Relaxed structures: NbC

In NbC, one Nb atom in 24 (site 1 of 2) was replaced by V or Ta. All runs used one cell of 48 atoms, in which the atoms and the lattice relaxed.

NbC (P63/mmc), relaxed in r2SCAN+SOC:
{"group": "P6_3/mmc", "cell": {"a": 3.151, "c": 15.682}, "sites": [["C", "2a", 0, 0, 0], ["C", "4f", "1/3", "2/3", 0.6646], ["Nb", "2b", 0, 0, 0.25], ["Nb", "4f", "1/3", "2/3", 0.0836]]}

V substituting for Nb (site 1 of 2) in NbC (P63/mmc), 1 in 24, relaxed in r2SCAN:
{"group": "P-6m2", "cell": {"a": 6.29, "c": 15.623}, "sites": [["C", "2g", 0, 0, 0.2488], ["C", "2h", "1/3", "2/3", 0.0845], ["C", "2i", "2/3", "1/3", 0.4143], ["C", "6n", 0.1668, 0.3336, 0.4142], ["C", "6n", 0.328, 0.164, 0.0829], ["C", "6n", 0.5003, 0.0007, 0.2486], ["Nb", "1b", 0, 0, 0.5], ["Nb", "2h", "1/3", "2/3", 0.3317], ["Nb", "2i", "2/3", "1/3", 0.1661], ["Nb", "3j", 0.0001, 0.5, 0], ["Nb", "3k", 0.0002, 0.5001, 0.5], ["Nb", "6n", 0.1655, 0.331, 0.1642], ["Nb", "6n", 0.3332, 0.1666, 0.3331], ["V", "1a", 0, 0, 0]]}

V substituting for Nb (site 1 of 2) in NbC (P63/mmc), 1 in 24, relaxed in PBEsol:
{"group": "P-6m2", "cell": {"a": 6.249, "c": 15.494}, "sites": [["C", "2g", 0, 0, 0.2489], ["C", "2h", "1/3", "2/3", 0.0842], ["C", "2i", "2/3", "1/3", 0.4147], ["C", "6n", 0.1668, 0.3337, 0.4147], ["C", "6n", 0.3273, 0.1636, 0.0821], ["C", "6n", 0.5004, 0.0008, 0.2485], ["Nb", "1b", 0, 0, 0.5], ["Nb", "2h", "1/3", "2/3", 0.332], ["Nb", "2i", "2/3", "1/3", 0.1652], ["Nb", "3j", 0.0011, 0.5005, 0], ["Nb", "3k", 0.0001, 0.5, 0.5], ["Nb", "6n", 0.1656, 0.3312, 0.1645], ["Nb", "6n", 0.3333, 0.1666, 0.3329], ["V", "1a", 0, 0, 0]]}

V substituting for Nb (site 1 of 2) in NbC (P63/mmc), 1 in 24, relaxed in r2SCAN+SOC:
{"group": "P-6m2", "cell": {"a": 6.291, "c": 15.622}, "sites": [["C", "2g", 0, 0, 0.2488], ["C", "2h", "1/3", "2/3", 0.0845], ["C", "2i", "2/3", "1/3", 0.4143], ["C", "6n", 0.1668, 0.3336, 0.4142], ["C", "6n", 0.3281, 0.164, 0.0829], ["C", "6n", 0.5003, 0.0007, 0.2486], ["Nb", "1b", 0, 0, 0.5], ["Nb", "2h", "1/3", "2/3", 0.3318], ["Nb", "2i", "2/3", "1/3", 0.1661], ["Nb", "3j", 0.0001, 0.5, 0], ["Nb", "3k", 0.0003, 0.5001, 0.5], ["Nb", "6n", 0.1654, 0.3309, 0.1642], ["Nb", "6n", 0.3331, 0.1665, 0.3332], ["V", "1a", 0, 0, 0]]}

Ta substituting for Nb (site 1 of 2) in NbC (P63/mmc), 1 in 24, relaxed in r2SCAN:
{"group": "P-6m2", "cell": {"a": 6.299, "c": 15.682}, "sites": [["C", "2g", 0, 0, 0.2501], ["C", "2h", "1/3", "2/3", 0.0856], ["C", "2i", "2/3", "1/3", 0.4146], ["C", "6n", 0.1666, 0.3333, 0.4146], ["C", "6n", 0.3319, 0.1659, 0.085], ["C", "6n", 0.5, 0.0001, 0.2499], ["Nb", "1b", 0, 0, 0.5], ["Nb", "2h", "1/3", "2/3", 0.3338], ["Nb", "2i", "2/3", "1/3", 0.1656], ["Nb", "3j", 0.0015, 0.5007, 0], ["Nb", "3k", 0.5001, 0.0001, 0.5], ["Nb", "6n", 0.1667, 0.3335, 0.1666], ["Nb", "6n", 0.3334, 0.1667, 0.3334], ["Ta", "1a", 0, 0, 0]]}

Ta substituting for Nb (site 1 of 2) in NbC (P63/mmc), 1 in 24, relaxed in PBEsol:
{"group": "P-6m2", "cell": {"a": 6.258, "c": 15.558}, "sites": [["C", "2g", 0, 0, 0.2501], ["C", "2h", "1/3", "2/3", 0.0851], ["C", "2i", "2/3", "1/3", 0.4151], ["C", "6n", 0.1666, 0.3333, 0.4151], ["C", "6n", 0.3323, 0.1661, 0.0847], ["C", "6n", 0.5, 0, 0.25], ["Nb", "1b", 0, 0, 0.5], ["Nb", "2h", "1/3", "2/3", 0.3336], ["Nb", "2i", "2/3", "1/3", 0.1659], ["Nb", "3j", 0.0011, 0.5006, 0], ["Nb", "3k", 0.5, 0.0001, 0.5], ["Nb", "6n", 0.1667, 0.3335, 0.1666], ["Nb", "6n", 0.3334, 0.1667, 0.3335], ["Ta", "1a", 0, 0, 0]]}

Ta substituting for Nb (site 1 of 2) in NbC (P63/mmc), 1 in 24, relaxed in r2SCAN+SOC:
{"group": "P-6m2", "cell": {"a": 6.3, "c": 15.679}, "sites": [["C", "2g", 0, 0, 0.2501], ["C", "2h", "1/3", "2/3", 0.0856], ["C", "2i", "2/3", "1/3", 0.4146], ["C", "6n", 0.1666, 0.3333, 0.4146], ["C", "6n", 0.3318, 0.1659, 0.085], ["C", "6n", 0.5, 0.0001, 0.2499], ["Nb", "1b", 0, 0, 0.5], ["Nb", "2h", "1/3", "2/3", 0.3338], ["Nb", "2i", "2/3", "1/3", 0.1656], ["Nb", "3j", 0.0015, 0.5007, 0], ["Nb", "3k", 0.5001, 0.0001, 0.5], ["Nb", "6n", 0.1668, 0.3335, 0.1665], ["Nb", "6n", 0.3335, 0.1667, 0.3335], ["Ta", "1a", 0, 0, 0]]}
